Tetragonal Zr8SnGe3 from first principles

Zr8SnGe3 was modelled from Zr2Ge (P4/nmm) by replacing 25% of the Ge by Sn in an ordered pattern.

Method
The DFT code relaxed the cell in r2SCAN, with the DFT code's soft PAW datasets, plane waves to 500 eV, Gaussian smearing of 0.1 eV. A copy was also relaxed with the hybrid HSE06 and PBEsol.

Computing times, on virtual CPUs of a shared Intel Xeon server
Method | k-points | One run
r2SCAN | 6×6×6 | 2.7 min on 1 CPU
PBEsol | 6×6×6 | 1.9 min on 1 CPU
HSE06 | 6×6×6 | 94 s on 12 CPUs
HSE12s | 6×6×6 | 2.2 min on 12 CPUs
One run is the wall time to compute the 12-atom cell from scratch, at fixed geometry with those k-points, plus any analysis of its bands, orbitals and charges, which differs between methods.

HSE06 tends to make a metal's bands too wide and its moments too large, so a GGA is often nearer to measurement. The density of states is a broadened average over interpolated bands, and can be 20% or more from the value at the Fermi level itself.

Structure
data_Zr8SnGe3
_symmetry_space_group_name_H-M 'I4mm'
_symmetry_Int_Tables_number 107
_cell_length_a 5.662
_cell_length_b 5.662
_cell_length_c 15.638
_cell_angle_alpha 90
_cell_angle_beta 90
_cell_angle_gamma 90
loop_
_atom_site_label
_atom_site_fract_x
_atom_site_fract_y
_atom_site_fract_z
Sn1 0 0 0.1115
Ge1 0 0 0.6131
Ge2 0 0.5 0.3874
Zr1 0.252 0.252 0.2526
Zr2 0 0 0.9256
Zr3 0 0 0.4307
Zr4 0 0.5 0.067

Stability
At 0 K, r2SCAN finds no imaginary vibration at the zone centre. Its r2SCAN energy of mixing from Zr2Ge and Zr2Sn in the P4/nmm structure is +18 meV/atom.

Properties
Property | Method and value
Formation energy (eV/atom) | r2SCAN gives −0.668, HSE06 gives −0.672, PBEsol gives −0.672
Volume per atom (Å³) | r2SCAN gives 20.89, HSE06 gives 20.74, PBEsol gives 20.23
Bulk modulus (GPa) | PBEsol gives 120
Density of states within 0.4 eV of E_F (states/eV per atom) | r2SCAN gives 0.71, HSE06 gives 0.59, PBEsol gives 0.72
Shear modulus (GPa) | PBEsol gives 49
Debye temperature from elasticity (K) | PBEsol gives 316

It has no band gap in r2SCAN, and the states at the Fermi level are mainly Zr d. It has none in HSE06 or HSE12s either.